Orthorhombic CuCoTiO4 from first principles

The starting structure is that of MgCr2O4 (Fd-3m), with Mg replaced by Cu and Cr replaced by equal parts of Co and Ti in one ordered arrangement.

VASP relaxed the cell in PBEsol, with PBE PAW potentials (O, Ti_sv, Co, Cu), a 520 eV cutoff, Gaussian smearing of 0.02 eV. That geometry also served for r2SCAN (VASP). A copy was also relaxed with the machine-learned potential PET-OMAD-S.

Computing times, on virtual CPUs of a shared server
Method | k-points | One run
PBEsol (VASP) | 6×6×6 | 4.1 min on 2 CPUs
r2SCAN (VASP) | 6×6×6 | 6.8 min on 8 CPUs
PET-OMAD-S | n/a | under 1 s on 1 CPU
One run is the wall time to compute the 14-atom cell from scratch, at fixed geometry with those k-points, plus any analysis of its bands, orbitals and charges, which differs between methods.

The properties listed below are for a state with no moment on Co.

The crystal is orthorhombic (Imma). Its primitive cell in extended XYZ format, in Å:
14
Lattice="2.9 -2.9577 4.0198 -2.9 2.9577 4.0198 -2.9 -2.9577 -4.0198" pbc="T T T"
O -0.138 -2.958 1.94
O -1.45 1.267 3.967
O -0.138 0 2.08
O -1.45 -1.267 3.967
O -2.762 -2.958 1.94
O -1.45 -1.691 0.053
O -2.762 0 2.08
O -1.45 -4.224 0.053
Ti -1.45 -1.479 2.01
Ti -1.45 1.479 2.01
Co 0 0 4.02
Co 0 -2.958 0
Cu -4.35 0 0.91
Cu 1.45 -2.958 3.11

Ti has 6 O at 1.97 to 1.98 Å; Co has 6 O at 1.93 to 1.94 Å; Cu has 4 O at 1.95 to 1.97 Å.

At 0 K, PET-OMAD-S finds it unstable, with imaginary vibration at the zone centre (down to 57i cm⁻¹).

Band gap (eV): PBEsol gives 0.44, r2SCAN gives 0.62
Formation energy (eV/atom): PBEsol gives −1.815
Volume per atom (Å³): PBEsol gives 9.85, PET-OMAD-S gives 9.82
Bulk modulus (GPa): PET-OMAD-S gives 188

In PBEsol the gap is indirect; the valence edge is mainly Co d and Cu d.